Computed properties of BaCaCO3F2 (P63/mmc)

This crystal was derived from BaZnCO3F2 (P63/m) by replacing Zn by Ca.

Method
Our DFT code relaxed the cell in r2SCAN, with our DFT code's soft PAW datasets, plane waves to 500 eV, Gaussian smearing of 0.02 eV. That geometry also served for the hybrid HSE06 (our DFT code). A copy was also relaxed with PBEsol (our DFT code).

Computing times, on virtual CPUs of a shared AMD EPYC server
Method | k-points | One run
r2SCAN (our DFT code) | 6×6×3 | 29 s on 1 CPU
PBEsol (our DFT code) | 6×6×3 | 23 s on 1 CPU
r2SCAN+D4 (our DFT code) | 6×6×3 | 19 s on 1 CPU
HSE03 (VASP) | 4×4×2 | not given
HSE06 (our DFT code) | 4×4×2 | 37 s on 1 CPU
HSE06+BSE (VASP) | 5×5×2 | not given
One run is the wall time to compute the 16-atom cell from scratch, at fixed geometry with those k-points, plus any analysis of its bands, orbitals and charges, which differs between methods. The time of a method with +BSE in its name includes its semilocal bands and screening, but not the run whose gap it borrows.

The formation energy's elemental references include diamond-cubic C. A static permittivity above about 25 can be sensitive to the pseudopotential for Ba. Programs then differ by 10 to 40%, and two that agree can share an error.

Properties
Band gap (eV): r2SCAN gives 5.68, HSE06 gives 6.92, PBEsol gives 4.87
Formation energy (eV/atom): r2SCAN gives −3.101, PBEsol gives −2.916
Volume per atom (Å³): r2SCAN gives 13.44, PBEsol gives 13.19
Mean static permittivity: r2SCAN gives 15.9, PBEsol gives 25.0

In r2SCAN the gap is direct; the valence edge is mainly O p; the conduction edge is mainly C p and O p. Excitons were added by the Bethe-Salpeter equation (HSE06+BSE, in VASP), on PBEsol bands moved rigidly to the gap of HSE06. In tests, such excitons' binding energies lay up to 35% above those of published calculations. The ions are held still. In a polar crystal their screening weakens the real binding, at times severalfold if it is well under 1 eV. The equation's k-mesh and limited bands can put its refractive index 5% off, or 10% near the absorption edge. HSE06's gap is often 1 to 3 eV too narrow in a wide-gap crystal, and about 1 eV in a thin film, which puts the excitons too low by as much, and an index up to 15% too high. In HSE06+BSE, the lowest direct exciton's binding energy is 2.22 eV and the mean refractive index at 589 nm is 1.72. The binding energy counts from the smallest direct gap, and that exciton is dark or weak.

Stability
At 0 K, r2SCAN finds no imaginary vibration at the zone centre.

Structure
The crystal is hexagonal (P63/mmc). Its primitive cell in extended XYZ format, in Å:
16
Lattice="4.9421 0 0 -2.471 4.28 0 0 0 10.1629" pbc="T T T"
C 2.471 1.427 2.541
C 0 2.853 7.622
O 1.36 0.785 2.541
O 1.111 3.495 7.622
O 0 1.57 7.622
O 2.471 2.71 2.541
O 3.582 0.785 2.541
O -1.111 3.495 7.622
F 0 2.853 0.355
F 2.471 1.427 9.808
F 2.471 1.427 5.436
F 0 2.853 4.727
Ca 0 2.853 2.541
Ca 2.471 1.427 7.622
Ba 0 0 0
Ba 0 0 5.081